Hexagonal TiPtSi from first principles

TiPtSi was modelled from TiCoSi (P63mc) by replacing Co by Pt.

Structure relaxed by r2SCAN in our DFT code. Relaxed separately: PBEsol (our DFT code).

Computing times, on virtual CPUs of a shared AMD EPYC server
Method | k-points | One run
r2SCAN (our DFT code) | 11×11×6 | 48 s on 1 CPU
PBEsol (our DFT code) | 11×11×6 | 32 s on 1 CPU
LAK (VASP) | 11×11×6 | not given
r2SCAN-L (VASP) | 11×11×6 | not given
HSE06 (our DFT code) | 9×9×5 | 58 s on 4 CPUs
HSEsol (our DFT code) | 9×9×5 | 49 s on 4 CPUs
One run is the wall time to compute the 6-atom cell from scratch, at fixed geometry with those k-points, plus any analysis of its bands, orbitals and charges, which differs between methods.

The plasma energy is the unscreened one, from the bands' slopes on the Fermi surface, which was sampled on a fine grid of its own, and not on the k-mesh. It is not the plasmon's energy, which is shifted by transitions between bands. Among metals that have been measured, Drude fits to optical data mostly come within 10% of such values for simple and noble metals. They are up to about 40% lower for transition metals and their compounds, and lower still for strongly correlated ones. The mean over directions is a root mean square. Spin-orbit coupling can matter with Pt: in tests on metals with 5d elements, it lowered the plasma energy by 5% typically and 17% at most. The resistivity is only the part that phonons cause in a perfect, ordered crystal, by the Boltzmann equation with harmonic phonons and no thermal expansion. In tests, half of 74 compounds measured 1.1 to 2 times r2SCAN's value, or 1.2 to 2.1 times PBEsol's, in part from their defects. A quarter measured more, carbides often several times as much, and a few about a third less than was computed. Spin-orbit coupling is left out, and can matter with Pt: in tests with Ta, W, Re, Ir and Pt, leaving it out put the resistivity 4 to 36% low. The mean over directions is the inverse of the mean conductivity, and is near a polycrystal's value.

The crystal is hexagonal (P63mc). Its primitive cell in JSON:
{"lattice_angstrom": [[4.1186, 0.0, 0.0], [-2.0593, 3.5668, 0.0], [0.0, 0.0, 6.2698]], "species": ["Si", "Si", "Ti", "Ti", "Pt", "Pt"], "fractional": [[0.3333, 0.6667, 0.7716], [0.6667, 0.3333, 0.2716], [0.0, 0.0, 0.9949], [0.0, 0.0, 0.4949], [0.3333, 0.6667, 0.1712], [0.6667, 0.3333, 0.6712]]}

Method | Formation energy (eV/atom) | Volume per atom (Å³) | Resistivity from phonons at 300 K (mean over directions), in μΩ cm | Drude plasma energy (mean over directions), in eV
r2SCAN | −1.000 | 15.35 | n/a | 1.86
PBEsol | −0.987 | 15.01 | 49.5 | 2.29

It has no band gap in r2SCAN, and the states at the Fermi level are mainly Ti d. It has none in HSE06 or HSEsol either.

A sample of this composition has been made, with a cell that fits Pnma (Ackerbauer, 2009).

At 0 K, r2SCAN finds no imaginary vibration in a supercell of 192 atoms.